Relaxed structures: HfB2

Hydrostatic pressure was applied to HfB2. The atoms and the lattice relaxed at each pressure.

HfB2 (P6/mmm), at 2.5 GPa, relaxed in PBEsol (Quantum ESPRESSO):
{"group": "P6/mmm", "cell": {"a": 3.119, "c": 3.442}, "sites": [["B", "2d", "1/3", "2/3", 0.5], ["Hf", "1a", 0, 0, 0]]}

HfB2 (P6/mmm), at 2.5 GPa, relaxed in r2SCAN (VASP):
{"group": "P6/mmm", "cell": {"a": 3.124, "c": 3.466}, "sites": [["B", "2d", "1/3", "2/3", 0.5], ["Hf", "1a", 0, 0, 0]]}

HfB2 (P6/mmm), at 5 GPa, relaxed in PBEsol (Quantum ESPRESSO):
{"group": "P6/mmm", "cell": {"a": 3.11, "c": 3.431}, "sites": [["B", "2d", "1/3", "2/3", 0.5], ["Hf", "1a", 0, 0, 0]]}

HfB2 (P6/mmm), at 5 GPa, relaxed in r2SCAN (VASP):
{"group": "P6/mmm", "cell": {"a": 3.115, "c": 3.454}, "sites": [["B", "2d", "1/3", "2/3", 0.5], ["Hf", "1a", 0, 0, 0]]}

HfB2 (P6/mmm), at 10 GPa, relaxed in PBEsol (Quantum ESPRESSO):
{"group": "P6/mmm", "cell": {"a": 3.093, "c": 3.409}, "sites": [["B", "2d", "1/3", "2/3", 0.5], ["Hf", "1a", 0, 0, 0]]}

HfB2 (P6/mmm), at 10 GPa, relaxed in LDA (VASP):
{"group": "P6/mmm", "cell": {"a": 3.073, "c": 3.388}, "sites": [["B", "2d", "1/3", "2/3", 0.5], ["Hf", "1a", 0, 0, 0]]}

HfB2 (P6/mmm), at 10 GPa, relaxed in r2SCAN (VASP):
{"group": "P6/mmm", "cell": {"a": 3.099, "c": 3.431}, "sites": [["B", "2d", "1/3", "2/3", 0.5], ["Hf", "1a", 0, 0, 0]]}
